Relaxed structures: Hf2SSe2Te

One point defect at a time was put into Hf2SSe2Te: Se-on-S antisite; Se vacancy (site 1 of 2). The perfect cell has 24 atoms. Its lattice was held, and the atoms relaxed.

Hf2SSe2Te (Pm), relaxed in r2SCAN+D3(BJ):
{"group": "Pm", "cell": {"a": 6.441, "b": 3.775, "c": 6.523, "beta": 90.77}, "sites": [["Hf", "1a", 0.9926, 0, 0.9933], ["Hf", "1b", 0.001, 0.5, 0.507], ["S", "1a", 0.2102, 0, 0.6696], ["Se", "1a", 0.7621, 0, 0.3295], ["Se", "1b", 0.7523, 0.5, 0.831], ["Te", "1b", 0.2818, 0.5, 0.1696]]}

A neutral Se-on-S antisite in Hf2SSe2Te (Pm), 24-atom cell, relaxed in r2SCAN+D3(BJ):
24
Lattice="-6.3964 0 6.4802 6.486 0 6.5659 6.4412 7.5493 0.0428" pbc="T T T"
Se 4.842 5.659 1.128
S 1.357 0 2.161
S 1.361 3.767 2.164
Hf 0.018 1.884 3.213
Hf 6.459 5.666 3.256
Se -1.515 0 4.358
Se 4.927 3.784 4.412
Te 1.845 1.893 5.414
Te 1.844 5.659 5.443
Te 8.286 5.656 5.456
Hf -0.008 0 6.546
Hf 6.425 0 6.609
Hf -0.008 3.775 6.569
Hf 6.434 3.774 6.612
Se -1.538 1.875 7.622
Se 4.887 1.891 7.652
Se 4.903 5.674 7.665
Se 1.596 0 8.689
S 1.406 3.782 8.687
Hf 0.06 1.91 9.752
Hf 6.501 5.639 9.795
Se -1.456 0 10.875
Se 4.972 3.765 10.935
Te 1.889 1.89 11.967

A neutral Se-on-S antisite in Hf2SSe2Te (Pm), 24-atom cell, relaxed in PBE+D3(BJ):
24
Lattice="-6.2546 0 6.4161 6.336 0 6.4948 6.2953 7.4511 0.0394" pbc="T T T"
Se 4.659 5.584 1.121
S 1.397 0 2.137
S 1.399 3.721 2.141
Hf 0.026 1.859 3.177
Hf 6.321 5.592 3.216
Se -1.548 0 4.309
Se 4.747 3.737 4.36
Te 1.87 1.868 5.36
Te 1.867 5.586 5.386
Te 8.165 5.583 5.4
Hf -0.018 0 6.48
Hf 6.273 0 6.537
Hf -0.015 3.726 6.5
Hf 6.281 3.725 6.54
Se -1.584 1.852 7.549
Se 4.7 1.867 7.577
Se 4.711 5.599 7.588
Se 1.631 0 8.598
S 1.44 3.73 8.596
Hf 0.057 1.885 9.646
Hf 6.352 5.566 9.686
Se -1.497 0 10.762
Se 4.787 3.714 10.816
Te 1.908 1.865 11.841

A neutral Se vacancy (site 1 of 2) in Hf2SSe2Te (Pm), 24-atom cell, relaxed in r2SCAN+D3(BJ):
23
Lattice="-6.3964 0 6.4802 6.486 0 6.5659 6.4412 7.5493 0.0428" pbc="T T T"
Se 4.831 5.595 1.164
S 1.459 3.913 2.093
S 1.204 0 2.29
Hf 0.168 2.164 3.024
Hf 6.61 5.385 3.067
Se 4.906 3.828 4.348
Te 1.794 1.84 5.37
Te 8.235 5.71 5.413
Te 1.825 5.68 5.464
Hf -0.031 3.692 6.489
Hf 6.411 3.857 6.532
Hf 6.376 0 6.653
Hf 0.209 0 6.877
Se -1.537 1.799 7.587
Se 4.905 5.75 7.63
Se 4.876 1.954 7.687
S 1.504 3.637 8.616
S 1.538 0 8.84
Hf 0.023 1.848 9.827
Hf 6.464 5.701 9.869
Se -1.534 0 10.924
Se 4.951 3.721 10.871
Te 1.869 1.869 11.987

A neutral Se vacancy (site 1 of 2) in Hf2SSe2Te (Pm), 24-atom cell, relaxed in PBE+D3(BJ):
23
Lattice="-6.2546 0 6.4161 6.336 0 6.4948 6.2953 7.4511 0.0394" pbc="T T T"
Se 4.651 5.529 1.159
S 1.487 3.855 2.071
S 1.27 0 2.256
Hf 0.165 2.121 2.998
Hf 6.46 5.33 3.038
Se 4.717 3.778 4.298
Te 1.821 1.819 5.325
Te 1.847 5.609 5.401
Te 8.116 5.632 5.365
Hf -0.038 3.642 6.421
Hf 6.257 3.809 6.461
Hf 6.225 0 6.579
Hf 0.182 0 6.796
Se -1.586 1.782 7.511
Se 4.691 1.922 7.615
Se 4.71 5.669 7.55
S 1.528 3.596 8.527
S 1.559 0 8.738
Hf 0.019 1.827 9.721
Hf 6.314 5.624 9.761
Se -1.574 0 10.809
Se 4.758 3.673 10.753
Te 1.888 1.842 11.856
